Bi3AsS2Te4 (R3m)

This crystal was built from Bi3SbS2Te4 (R3m; itself made from Bi2Te3 by substitution) by replacing Sb by As.

VASP relaxed the cell in r2SCAN+D3(BJ), with PBE PAW potentials (S, As, Te, Bi_d), a 450 eV cutoff, Gaussian smearing of 0.02 eV. That geometry also served for the hybrid HSE06+D3(BJ) (VASP).

Computing times, on virtual CPUs of a shared Intel Xeon server
Method | k-points | One run
r2SCAN+D3(BJ) (VASP) | 7×7×7 | 3.6 min on 4 CPUs
OFR2 (VASP) | 7×7×7 | 5.4 min on 2 CPUs
r2SCAN (VASP) | 7×7×7 | 28 min on 1 CPU
HSE06+D3(BJ) (VASP) | 4×4×4 | 17 min on 16 CPUs
One run is the wall time to compute the 10-atom cell from scratch, at fixed geometry with those k-points, plus any analysis of its bands, orbitals and charges, which differs between methods.

A machine-learned potential finds that this structure, once disturbed, distorts and gains at least 25 meV per atom. Spin-orbit coupling is left out of the properties listed below, though the crystal holds Bi and Te. The formation energy's elemental references include the S8 molecule.

Property | Method and value
Band gap (eV) | r2SCAN+D3(BJ) gives 0.43, HSE06+D3(BJ) gives 0.61
Formation energy (eV/atom) | r2SCAN+D3(BJ) gives −0.201
Volume per atom (Å³) | r2SCAN+D3(BJ) gives 29.80
Harmonic-mean electron mass (m_e) | r2SCAN+D3(BJ) gives 0.222

In r2SCAN+D3(BJ) the gap is nearly direct; the valence edge is mainly Te p and S p.

At 0 K, the machine-learned potential PET-OMat-S+D3(BJ) finds it unstable, with imaginary vibration at the zone centre (down to 55i cm⁻¹).

{"space_group": "R3m (No. 160, hexagonal axes)", "abc_angstrom": [4.165, 4.165, 59.508], "angles": [90, 90, 120], "sites": [["S", "3a", 0, 0, 0.3902], ["S", "3a", 0, 0, 0.4968], ["As", "3a", 0, 0, 0.7053], ["Te", "3a", 0, 0, 0.0092], ["Te", "3a", 0, 0, 0.1026], ["Te", "3a", 0, 0, 0.89], ["Te", "3a", 0, 0, 0.608], ["Bi", "3a", 0, 0, 0.3056], ["Bi", "3a", 0, 0, 0.1926], ["Bi", "3a", 0, 0, 0.7995]]}